Relaxed structures: Sn3Si2GeO12

Hydrostatic pressure was applied to Sn3Si2GeO12. The atoms and the lattice relaxed at each pressure.

Sn3Si2GeO12 (P2), at 2.5 GPa, relaxed in PBE:
{"group": "P2", "cell": {"a": 5.848, "b": 5.149, "c": 8.372, "beta": 96.83}, "sites": [["Ge", "1c", 0.5, 0.415, 0], ["O", "2e", 0.0096, 0.635, 0.2925], ["O", "2e", 0.1297, 0.0665, 0.1643], ["O", "2e", 0.2141, 0.2061, 0.4997], ["O", "2e", 0.2628, 0.6133, 0.0382], ["O", "2e", 0.3861, 0.2306, 0.8316], ["O", "2e", 0.4584, 0.7577, 0.3205], ["Si", "2e", 0.214, 0.7669, 0.201], ["Sn", "1d", 0.5, 0.9999, 0.5], ["Sn", "2e", 0.0727, 0.2664, 0.7087]]}

Sn3Si2GeO12 (P2), at 2.5 GPa, relaxed in r2SCAN:
{"group": "P2", "cell": {"a": 5.791, "b": 5.014, "c": 8.203, "beta": 96.61}, "sites": [["Ge", "1c", 0.5, 0.4038, 0], ["O", "2e", 0.0062, 0.6449, 0.2909], ["O", "2e", 0.1374, 0.0761, 0.1605], ["O", "2e", 0.2129, 0.2085, 0.4971], ["O", "2e", 0.2634, 0.6081, 0.035], ["O", "2e", 0.3842, 0.2209, 0.8292], ["O", "2e", 0.4568, 0.7514, 0.3206], ["Si", "2e", 0.2154, 0.7695, 0.1979], ["Sn", "1d", 0.5, 0.0015, 0.5], ["Sn", "2e", 0.0705, 0.2679, 0.7087]]}

Sn3Si2GeO12 (P2), at 5 GPa, relaxed in PBE:
{"group": "P2", "cell": {"a": 5.821, "b": 4.977, "c": 8.202, "beta": 96.22}, "sites": [["Ge", "1c", 0.5, 0.3984, 0], ["O", "2e", 0.001, 0.6548, 0.2909], ["O", "2e", 0.1436, 0.0835, 0.1572], ["O", "2e", 0.2138, 0.2125, 0.4959], ["O", "2e", 0.2611, 0.608, 0.0318], ["O", "2e", 0.3851, 0.2101, 0.8283], ["O", "2e", 0.4562, 0.7418, 0.3202], ["Si", "2e", 0.2159, 0.7712, 0.197], ["Sn", "1d", 0.5, 0.9982, 0.5], ["Sn", "2e", 0.0712, 0.2698, 0.71]]}

Sn3Si2GeO12 (P2), at 5 GPa, relaxed in r2SCAN:
{"group": "P2", "cell": {"a": 5.772, "b": 4.864, "c": 8.056, "beta": 96.04}, "sites": [["Ge", "1c", 0.5, 0.3901, 0], ["O", "2e", 0.0007, 0.6618, 0.7104], ["O", "2e", 0.1484, 0.0906, 0.1542], ["O", "2e", 0.2126, 0.2136, 0.4938], ["O", "2e", 0.2623, 0.6055, 0.0287], ["O", "2e", 0.3837, 0.2035, 0.8263], ["O", "2e", 0.4538, 0.7368, 0.3205], ["Si", "2e", 0.217, 0.7731, 0.1944], ["Sn", "1d", 0.5, 0, 0.5], ["Sn", "2e", 0.07, 0.2702, 0.7101]]}

Sn3Si2GeO12 (P2), at 10 GPa, relaxed in PBE (doubtful):
{"group": "P2", "cell": {"a": 5.769, "b": 4.876, "c": 7.665, "beta": 92.74}, "sites": [["Ge", "1c", 0.5, 0.3669, 0], ["O", "2e", 0.0146, 0.6806, 0.7059], ["O", "2e", 0.1586, 0.0932, 0.1379], ["O", "2e", 0.2132, 0.2243, 0.484], ["O", "2e", 0.2588, 0.5924, 0.02], ["O", "2e", 0.3872, 0.189, 0.8136], ["O", "2e", 0.4451, 0.7256, 0.3199], ["Si", "2e", 0.2159, 0.7759, 0.1923], ["Sn", "1d", 0.5, 0.005, 0.5], ["Sn", "2e", 0.0684, 0.2831, 0.7169]]}

Sn3Si2GeO12 (P2), at 10 GPa, relaxed in r2SCAN:
{"group": "P2", "cell": {"a": 5.71, "b": 4.877, "c": 7.387, "beta": 90.97}, "sites": [["Ge", "1c", 0.5, 0.3536, 0], ["O", "2e", 0.0222, 0.6849, 0.7049], ["O", "2e", 0.162, 0.0892, 0.1304], ["O", "2e", 0.212, 0.228, 0.478], ["O", "2e", 0.2593, 0.5803, 0.0195], ["O", "2e", 0.3882, 0.1901, 0.8052], ["O", "2e", 0.4381, 0.7286, 0.3216], ["Si", "2e", 0.2143, 0.776, 0.1917], ["Sn", "1d", 0.5, 0.0136, 0.5], ["Sn", "2e", 0.0659, 0.2892, 0.7197]]}
